Relaxed structures: LaAlO3

In LaAlO3, a fraction x of the Al atoms was replaced by Sc. Every composition used one cell of 10 atoms with 2 of these sites, and the atoms and the lattice relaxed.

La2ScAlO6 (R-3), relaxed in HSE06 (VASP):
{"group": "R-3", "cell": {"a": 5.569, "c": 13.416}, "sites": [["Al", "3b", 0, 0, 0.5], ["La", "6c", 0, 0, 0.2522], ["O", "18f", 0.0164, 0.4397, 0.2477], ["Sc", "3a", 0, 0, 0]]}

LaScO3 (R-3c), unstable to distortion according to a learned potential, relaxed in HSE06 (VASP):
{"group": "R-3c", "cell": {"a": 5.76, "c": 13.865}, "sites": [["La", "6a", 0, 0, 0.25], ["O", "18e", 0, 0.4079, 0.25], ["Sc", "6b", 0, 0, 0]]}
